Relaxed structures: Cd5ZnS3Te3

In Cd5ZnS3Te3, one Cd atom in 15 (site 2 of 5) was replaced by Ga, In or Hg. All runs used one cell of 36 atoms, in which the atoms and the lattice relaxed.

Cd5ZnS3Te3 (Cm), relaxed in PBE0 (our DFT code):
{"group": "Cm", "cell": {"a": 16.167, "b": 4.352, "c": 10.218, "beta": 105.31}, "sites": [["Cd", "2a", 0.045, 0.5, 0.131], ["Cd", "2a", 0.0937, 0.5, 0.7136], ["Cd", "2a", 0.2153, 0, 0.4229], ["Cd", "2a", 0.2902, 0, 0.04], ["Cd", "2a", 0.3974, 0.5, 0.7815], ["S", "2a", 0.0087, 0, 0.6419], ["S", "2a", 0.0608, 0, 0.2722], ["S", "2a", 0.4121, 0, 0.9252], ["Te", "2a", 0.1766, 0.5, 0.9919], ["Te", "2a", 0.2332, 0.5, 0.5987], ["Te", "2a", 0.3629, 0, 0.3241], ["Zn", "2a", 0.458, 0.5, 0.4031]]}

Cd5ZnS3Te3 (Cm), relaxed in LDA (CP2K):
{"group": "Cm", "cell": {"a": 15.912, "b": 4.283, "c": 10.059, "beta": 105.45}, "sites": [["Cd", "2a", 0.0455, 0.5, 0.1319], ["Cd", "2a", 0.0934, 0.5, 0.7143], ["Cd", "2a", 0.2161, 0, 0.4219], ["Cd", "2a", 0.2905, 0, 0.0396], ["Cd", "2a", 0.3971, 0.5, 0.7808], ["S", "2a", 0.0082, 0, 0.6405], ["S", "2a", 0.06, 0, 0.2736], ["S", "2a", 0.4126, 0, 0.9245], ["Te", "2a", 0.1764, 0.5, 0.9928], ["Te", "2a", 0.2326, 0.5, 0.5986], ["Te", "2a", 0.3638, 0, 0.3242], ["Zn", "2a", 0.4579, 0.5, 0.4033]]}

Ga substituting for Cd (site 2 of 5) in Cd5ZnS3Te3 (Cm), 1 in 15, relaxed in r2SCAN (our DFT code):
36
Lattice="-2.698 0 9.8071 -8.0569 -6.5415 -0.0153 8.0569 -6.5415 0.0153" pbc="T T T"
Cd 4.598 -8.712 0.375
Cd -3.481 -6.541 0.381
Cd 4.598 -4.371 0.375
Cd 0.359 -10.91 1.294
Cd 0.367 -6.541 1.3
Cd 0.359 -2.173 1.294
S 0.242 -8.722 2.673
S -7.838 -6.541 2.673
S 0.242 -4.361 2.673
Te -3.062 -10.895 3.172
Te -3.07 -6.541 3.184
Te -3.062 -2.188 3.172
Zn -1.755 -8.716 3.953
Zn 6.264 -6.541 3.978
Zn -1.755 -4.367 3.953
Cd 2.339 -8.729 4.149
Cd -5.726 -6.541 4.13
Cd 2.339 -4.354 4.149
Te -5.947 -8.718 5.866
Te 2.223 -6.541 5.916
Te -5.947 -4.365 5.866
S -1.585 -8.712 6.286
S -9.765 -6.541 6.33
S -1.585 -4.371 6.286
Cd -0.46 -10.904 7.017
Cd -0.395 -6.541 6.995
Cd -0.46 -2.179 7.017
Cd -3.77 -8.713 7.66
Ga 4.299 -6.541 7.706
Cd -3.77 -4.37 7.66
S -3.879 -10.974 8.992
S -3.879 -2.109 8.992
S -3.898 -6.541 9.066
Te -7.88 -8.73 9.733
Te 0.177 -6.541 9.742
Te -7.88 -4.353 9.733

Ga substituting for Cd (site 2 of 5) in Cd5ZnS3Te3 (Cm), 1 in 15, relaxed in PBEsol (our DFT code):
36
Lattice="-2.6747 0 9.7331 -7.9736 -6.4735 -0.0113 7.9736 -6.4735 0.0113" pbc="T T T"
Cd 4.554 -8.622 0.364
Cd -3.439 -6.474 0.374
Cd 4.554 -4.325 0.364
Cd 0.359 -10.798 1.288
Cd 0.369 -6.474 1.293
Cd 0.359 -2.149 1.288
S 0.239 -8.632 2.652
S -7.759 -6.474 2.659
S 0.239 -4.315 2.652
Te -3.037 -10.781 3.139
Te -3.037 -2.166 3.139
Te -3.048 -6.474 3.153
Zn -1.743 -8.624 3.925
Zn 6.191 -6.474 3.949
Zn -1.743 -4.323 3.925
Cd 2.313 -8.643 4.113
Cd -5.671 -6.474 4.103
Cd 2.313 -4.305 4.113
Te -5.888 -8.627 5.828
Te -5.888 -4.32 5.828
Te 2.19 -6.474 5.862
S -1.574 -8.622 6.243
S -1.574 -4.325 6.243
S -9.662 -6.474 6.287
Cd -0.396 -6.474 6.945
Cd -0.458 -10.789 6.967
Cd -0.458 -2.158 6.967
Cd -3.735 -8.621 7.606
Ga 4.245 -6.474 7.645
Cd -3.735 -4.326 7.606
S -3.836 -10.856 8.929
S -3.836 -2.091 8.929
S -3.855 -6.474 9
Te -7.804 -8.638 9.661
Te 0.171 -6.474 9.664
Te -7.804 -4.309 9.661

Ga substituting for Cd (site 2 of 5) in Cd5ZnS3Te3 (Cm), 1 in 15, relaxed in HSE06 (our DFT code):
36
Lattice="-2.697 0 9.8473 -8.0658 -6.546 -0.0186 8.0658 -6.546 0.0186" pbc="T T T"
Cd 4.597 -8.715 0.387
Cd -3.488 -6.546 0.39
Cd 4.597 -4.377 0.387
Cd 0.371 -10.92 1.291
Cd 0.375 -6.546 1.292
Cd 0.371 -2.172 1.291
S 0.25 -8.728 2.674
S -7.838 -6.546 2.676
S 0.25 -4.365 2.674
Te -3.082 -10.903 3.179
Te -3.092 -6.546 3.193
Te -3.082 -2.189 3.179
Zn -1.759 -8.721 3.966
Zn 6.267 -6.546 3.997
Zn -1.759 -4.371 3.966
Cd 2.33 -8.737 4.173
Cd -5.744 -6.546 4.159
Cd 2.33 -4.356 4.173
Te -5.942 -8.726 5.891
Te 2.234 -6.546 5.939
Te -5.942 -4.366 5.891
S -1.583 -8.719 6.319
S -1.583 -4.373 6.319
S -9.77 -6.546 6.364
Cd -0.444 -10.907 7.047
Cd -0.385 -6.546 7.022
Cd -0.444 -2.185 7.047
Cd -3.77 -8.72 7.696
Ga 4.305 -6.546 7.742
Cd -3.77 -4.372 7.696
S -3.884 -10.988 9.036
S -3.884 -2.104 9.036
S -3.906 -6.546 9.109
Te -7.877 -8.736 9.761
Te 0.186 -6.546 9.769
Te -7.877 -4.356 9.761

Ga substituting for Cd (site 2 of 5) in Cd5ZnS3Te3 (Cm), 1 in 15, relaxed in LDA (CP2K):
36
Lattice="-2.67 0 9.6778 -7.9304 -6.4357 -0.0032 7.9304 -6.4357 0.0032" pbc="T T T"
Cd 4.529 -8.568 0.361
Cd -3.427 -6.436 0.382
Cd 4.529 -4.303 0.361
Cd 0.36 -10.737 1.275
Cd 0.368 -6.436 1.283
Cd 0.36 -2.134 1.275
S 0.227 -8.583 2.641
S 0.227 -4.289 2.641
S -7.729 -6.436 2.66
Te -3.019 -10.718 3.127
Te -3.029 -6.436 3.142
Te -3.019 -2.154 3.127
Zn -1.737 -8.575 3.903
Zn 6.152 -6.436 3.921
Zn -1.737 -4.297 3.903
Cd 2.304 -8.591 4.087
Cd -5.636 -6.436 4.083
Cd 2.304 -4.28 4.087
Te -5.867 -8.577 5.797
Te 2.175 -6.436 5.827
Te -5.867 -4.295 5.797
S -1.572 -8.571 6.2
S -1.572 -4.3 6.2
S -9.625 -6.436 6.259
Cd -0.46 -10.728 6.928
Cd -0.393 -6.436 6.906
Cd -0.46 -2.144 6.928
Cd -3.724 -8.575 7.562
Ga 4.217 -6.436 7.591
Cd -3.724 -4.296 7.562
S -3.826 -10.808 8.869
S -3.849 -6.436 8.948
S -3.826 -2.063 8.869
Te -7.772 -8.59 9.614
Te 0.155 -6.436 9.61
Te -7.772 -4.281 9.614

In substituting for Cd (site 2 of 5) in Cd5ZnS3Te3 (Cm), 1 in 15, relaxed in r2SCAN (our DFT code):
36
Lattice="-2.7244 0 9.8689 -8.0765 -6.5698 0.0009 8.0765 -6.5698 -0.0009" pbc="T T T"
Cd 4.552 -8.794 0.413
Cd -3.497 -6.57 0.397
Cd 4.552 -4.346 0.413
Cd 0.36 -10.926 1.317
Cd 0.385 -6.57 1.306
Cd 0.36 -2.213 1.317
S 0.238 -8.748 2.698
S -7.846 -6.57 2.66
S 0.238 -4.392 2.698
Te -3.072 -10.943 3.213
Te -3.089 -6.57 3.204
Te -3.072 -2.197 3.213
Zn 6.315 -6.57 3.944
Zn -1.767 -8.747 3.978
Zn -1.767 -4.393 3.978
Cd 2.345 -8.776 4.16
Cd -5.757 -6.57 4.152
Cd 2.345 -4.363 4.16
Te -5.944 -8.752 5.892
Te 2.125 -6.57 5.877
Te -5.944 -4.387 5.892
S -1.606 -8.752 6.321
S -9.663 -6.57 6.296
S -1.606 -4.388 6.321
Cd -0.433 -10.933 7.026
Cd -0.442 -6.57 7.044
Cd -0.433 -2.206 7.026
Cd -3.785 -8.706 7.706
Cd -3.785 -4.433 7.706
In 4.306 -6.57 7.791
S -3.933 -6.57 9.145
S -3.957 -10.852 9.152
S -3.957 -2.287 9.152
Te -7.951 -8.742 9.783
Te 0.168 -6.57 9.792
Te -7.951 -4.397 9.783

In substituting for Cd (site 2 of 5) in Cd5ZnS3Te3 (Cm), 1 in 15, relaxed in PBEsol (our DFT code):
36
Lattice="-2.6976 0 9.793 -7.9952 -6.5011 0.0014 7.9952 -6.5011 -0.0014" pbc="T T T"
Cd 4.513 -8.699 0.402
Cd -3.453 -6.501 0.391
Cd 4.513 -4.303 0.402
Cd 0.365 -10.817 1.31
Cd 0.387 -6.501 1.3
Cd 0.365 -2.185 1.31
S -7.765 -6.501 2.647
S 0.236 -8.659 2.675
S 0.236 -4.344 2.675
Te -3.046 -10.827 3.178
Te -3.064 -6.501 3.173
Te -3.046 -2.175 3.178
Zn -1.753 -8.655 3.95
Zn 6.242 -6.501 3.918
Zn -1.753 -4.347 3.95
Cd 2.321 -8.692 4.124
Cd -5.699 -6.501 4.125
Cd 2.321 -4.31 4.124
Te 2.087 -6.501 5.815
Te -5.885 -8.661 5.853
Te -5.885 -4.342 5.853
S -1.593 -8.662 6.277
S -9.569 -6.501 6.255
S -1.593 -4.34 6.277
Cd -0.43 -10.818 6.979
Cd -0.444 -6.501 6.996
Cd -0.43 -2.184 6.979
Cd -3.748 -8.618 7.651
In 4.243 -6.501 7.717
Cd -3.748 -4.384 7.651
S -3.907 -10.746 9.082
S -3.885 -6.501 9.076
S -3.907 -2.256 9.082
Te -7.868 -8.65 9.708
Te 0.166 -6.501 9.714
Te -7.868 -4.352 9.708

In substituting for Cd (site 2 of 5) in Cd5ZnS3Te3 (Cm), 1 in 15, relaxed in HSE06 (our DFT code):
36
Lattice="-2.7214 0 9.9034 -8.0879 -6.5747 -0.0046 8.0879 -6.5747 0.0046" pbc="T T T"
Cd 4.56 -8.795 0.422
Cd -3.505 -6.575 0.406
Cd 4.56 -4.355 0.422
Cd 0.372 -10.939 1.31
Cd 0.392 -6.575 1.299
Cd 0.372 -2.21 1.31
S 0.246 -8.756 2.696
S -7.845 -6.575 2.664
S 0.246 -4.393 2.696
Te -3.092 -10.952 3.217
Te -3.109 -6.575 3.212
Te -3.092 -2.197 3.217
Zn -1.772 -8.754 3.99
Zn 6.322 -6.575 3.966
Zn -1.772 -4.395 3.99
Cd 2.336 -8.787 4.18
Cd -5.774 -6.575 4.182
Cd 2.336 -4.362 4.18
Te -5.94 -8.762 5.915
Te 2.133 -6.575 5.891
Te -5.94 -4.388 5.915
S -9.675 -6.575 6.328
S -1.603 -8.76 6.352
S -1.603 -4.39 6.352
Cd -0.417 -10.939 7.056
Cd -0.432 -6.575 7.068
Cd -0.417 -2.21 7.056
Cd -3.785 -8.719 7.743
Cd -3.785 -4.43 7.743
In 4.306 -6.575 7.807
S -3.955 -10.881 9.183
S -3.939 -6.575 9.181
S -3.955 -2.269 9.183
Te -7.943 -8.752 9.807
Te 0.18 -6.575 9.816
Te -7.943 -4.398 9.807

In substituting for Cd (site 2 of 5) in Cd5ZnS3Te3 (Cm), 1 in 15, relaxed in LDA (CP2K):
36
Lattice="-2.6937 0 9.7374 -7.953 -6.4636 0.0099 7.953 -6.4636 -0.0099" pbc="T T T"
Cd 4.485 -8.644 0.4
Cd -3.443 -6.464 0.398
Cd 4.485 -4.283 0.4
Cd 0.365 -10.755 1.298
Cd 0.385 -6.464 1.289
Cd 0.365 -2.172 1.298
S -7.736 -6.464 2.648
S 0.224 -8.609 2.666
S 0.224 -4.319 2.666
Te -3.029 -10.765 3.166
Te -3.046 -6.464 3.162
Te -3.029 -2.162 3.166
Zn -1.747 -8.606 3.926
Zn 6.206 -6.464 3.889
Zn -1.747 -4.321 3.926
Cd 2.312 -8.639 4.098
Cd -5.665 -6.464 4.106
Cd 2.312 -4.289 4.098
Te -5.865 -8.611 5.822
Te 2.08 -6.464 5.787
Te -5.865 -4.316 5.822
S -1.592 -8.611 6.231
S -9.531 -6.464 6.223
S -1.592 -4.317 6.231
Cd -0.433 -10.755 6.941
Cd -0.433 -2.172 6.941
Cd -0.439 -6.464 6.953
Cd -3.738 -8.57 7.604
Cd -3.738 -4.357 7.604
In 4.225 -6.464 7.665
S -3.9 -10.697 9.022
S -3.881 -6.464 9.024
S -3.9 -2.23 9.022
Te -7.839 -8.603 9.662
Te 0.147 -6.464 9.658
Te -7.839 -4.325 9.662

Hg substituting for Cd (site 2 of 5) in Cd5ZnS3Te3 (Cm), 1 in 15, relaxed in r2SCAN (our DFT code):
36
Lattice="-2.7123 0 9.8223 -8.0878 -6.5329 -0.012 8.0878 -6.5329 0.012" pbc="T T T"
Cd 4.6 -8.713 0.396
Cd -3.492 -6.533 0.384
Cd 4.6 -4.352 0.396
Cd 0.364 -10.894 1.293
Cd 0.365 -6.533 1.301
Cd 0.364 -2.172 1.293
S 0.238 -8.713 2.681
S -7.843 -6.533 2.671
S 0.238 -4.352 2.681
Te -3.072 -10.89 3.191
Te -3.076 -6.533 3.19
Te -3.072 -2.176 3.191
Zn -1.766 -8.71 3.962
Zn 6.331 -6.533 3.975
Zn -1.766 -4.356 3.962
Cd 2.353 -8.732 4.135
Cd -5.738 -6.533 4.142
Cd 2.353 -4.333 4.135
Te 2.093 -6.533 5.847
Te -5.947 -8.71 5.878
Te -5.947 -4.356 5.878
S -1.603 -8.71 6.302
S -9.661 -6.533 6.284
S -1.603 -4.356 6.302
Cd -0.431 -10.881 7.025
Cd -0.459 -6.533 7.048
Cd -0.431 -2.185 7.025
Hg 4.251 -6.533 7.588
Cd -3.783 -8.715 7.675
Cd -3.783 -4.351 7.675
S -3.923 -10.884 9.081
S -3.92 -6.533 9.081
S -3.923 -2.182 9.081
Te -7.921 -8.711 9.754
Te 0.17 -6.533 9.775
Te -7.921 -4.355 9.754

Hg substituting for Cd (site 2 of 5) in Cd5ZnS3Te3 (Cm), 1 in 15, relaxed in PBEsol (our DFT code):
36
Lattice="-2.6892 0 9.7473 -8.0036 -6.4639 -0.0077 8.0036 -6.4639 0.0077" pbc="T T T"
Cd 4.553 -8.623 0.386
Cd -3.452 -6.464 0.376
Cd 4.553 -4.305 0.386
Cd 0.365 -10.777 1.285
Cd 0.367 -6.464 1.292
Cd 0.365 -2.15 1.285
S 0.233 -8.621 2.66
S -7.764 -6.464 2.654
S 0.233 -4.307 2.66
Te -3.051 -10.775 3.158
Te -3.055 -6.464 3.155
Te -3.051 -2.153 3.158
Zn -1.757 -8.618 3.934
Zn 6.255 -6.464 3.942
Zn -1.757 -4.31 3.934
Cd 2.322 -8.637 4.105
Cd -5.684 -6.464 4.113
Cd 2.322 -4.291 4.105
Te -5.885 -8.618 5.838
Te 2.075 -6.464 5.807
Te -5.885 -4.31 5.838
S -9.569 -6.464 6.244
S -1.591 -8.619 6.256
S -1.591 -4.309 6.256
Cd -0.428 -10.767 6.97
Cd -0.452 -6.464 6.99
Cd -0.428 -2.161 6.97
Cd -3.745 -8.622 7.62
Hg 4.212 -6.464 7.551
Cd -3.745 -4.306 7.62
S -3.882 -10.77 9.013
S -3.878 -6.464 9.013
S -3.882 -2.158 9.013
Te -7.845 -8.618 9.677
Te 0.163 -6.464 9.694
Te -7.845 -4.31 9.677

Hg substituting for Cd (site 2 of 5) in Cd5ZnS3Te3 (Cm), 1 in 15, relaxed in PBE0 (our DFT code):
36
Lattice="-2.7134 0 9.8499 -8.0868 -6.5312 -0.0109 8.0868 -6.5312 0.0109" pbc="T T T"
Cd 4.591 -8.711 0.403
Cd -3.499 -6.531 0.392
Cd 4.591 -4.352 0.403
Cd 0.372 -10.89 1.286
Cd 0.373 -6.531 1.294
Cd 0.372 -2.172 1.286
S 0.246 -8.711 2.681
S -7.837 -6.531 2.672
S 0.246 -4.352 2.681
Te -3.09 -10.886 3.194
Te -3.093 -6.531 3.193
Te -3.09 -2.176 3.194
Zn -1.77 -8.708 3.972
Zn 6.322 -6.531 3.983
Zn -1.77 -4.355 3.972
Cd 2.341 -8.726 4.159
Cd -5.749 -6.531 4.162
Cd 2.341 -4.336 4.159
Te -5.938 -8.707 5.895
Te 2.116 -6.531 5.874
Te -5.938 -4.355 5.895
S -1.601 -8.708 6.327
S -9.669 -6.531 6.312
S -1.601 -4.355 6.327
Cd -0.421 -10.881 7.038
Cd -0.421 -2.181 7.038
Cd -0.439 -6.531 7.055
Hg 4.26 -6.531 7.638
Cd -3.78 -8.712 7.702
Cd -3.78 -4.351 7.702
S -3.933 -10.883 9.112
S -3.93 -6.531 9.113
S -3.933 -2.179 9.112
Te -7.919 -8.709 9.768
Te 0.17 -6.531 9.786
Te -7.919 -4.354 9.768

Hg substituting for Cd (site 2 of 5) in Cd5ZnS3Te3 (Cm), 1 in 15, relaxed in HSE06 (our DFT code):
36
Lattice="-2.715 0 9.8597 -8.0934 -6.537 -0.0114 8.0934 -6.537 0.0114" pbc="T T T"
Cd 4.593 -8.718 0.404
Cd -3.503 -6.537 0.393
Cd 4.593 -4.356 0.404
Cd 0.372 -10.9 1.287
Cd 0.372 -6.537 1.295
Cd 0.372 -2.174 1.287
S 0.247 -8.718 2.684
S -7.842 -6.537 2.674
S 0.247 -4.356 2.684
Te -3.093 -10.896 3.196
Te -3.096 -6.537 3.196
Te -3.093 -2.178 3.196
Zn -1.771 -8.715 3.975
Zn 6.328 -6.537 3.988
Zn -1.771 -4.359 3.975
Cd 2.343 -8.734 4.165
Cd -5.753 -6.537 4.167
Cd 2.343 -4.34 4.165
Te -5.942 -8.715 5.901
Te 2.119 -6.537 5.881
Te -5.942 -4.359 5.901
S -1.601 -8.716 6.333
S -9.676 -6.537 6.318
S -1.601 -4.358 6.333
Cd -0.42 -10.891 7.045
Cd -0.42 -2.183 7.045
Cd -0.439 -6.537 7.062
Hg 4.264 -6.537 7.646
Cd -3.782 -8.72 7.71
Cd -3.782 -4.355 7.71
S -3.936 -10.893 9.121
S -3.933 -6.537 9.122
S -3.936 -2.181 9.121
Te -7.925 -8.716 9.777
Te 0.17 -6.537 9.796
Te -7.925 -4.358 9.777

Hg substituting for Cd (site 2 of 5) in Cd5ZnS3Te3 (Cm), 1 in 15, relaxed in LDA (CP2K):
36
Lattice="-2.6831 0 9.6933 -7.9611 -6.4258 -0.0009 7.9611 -6.4258 0.0009" pbc="T T T"
Cd 4.522 -8.569 0.386
Cd -3.441 -6.426 0.383
Cd 4.522 -4.283 0.386
Cd 0.368 -10.714 1.276
Cd 0.368 -6.426 1.279
Cd 0.368 -2.138 1.276
S 0.221 -8.569 2.65
S -7.735 -6.426 2.653
S 0.221 -4.282 2.65
Te -3.034 -10.711 3.146
Te -3.037 -6.426 3.144
Te -3.034 -2.14 3.146
Zn -1.751 -8.568 3.909
Zn 6.217 -6.426 3.914
Zn -1.751 -4.284 3.909
Cd 2.311 -8.579 4.082
Cd -5.65 -6.426 4.093
Cd 2.311 -4.273 4.082
Te -5.862 -8.568 5.805
Te 2.071 -6.426 5.781
Te -5.862 -4.283 5.805
S -1.588 -8.568 6.21
S -9.53 -6.426 6.209
S -1.588 -4.284 6.21
Cd -0.428 -10.704 6.929
Cd -0.444 -6.426 6.94
Cd -0.428 -2.147 6.929
Hg 4.203 -6.426 7.525
Cd -3.733 -8.571 7.571
Cd -3.733 -4.28 7.571
S -3.873 -10.71 8.962
S -3.871 -6.426 8.961
S -3.873 -2.141 8.962
Te -7.816 -8.568 9.628
Te 0.147 -6.426 9.633
Te -7.816 -4.284 9.628
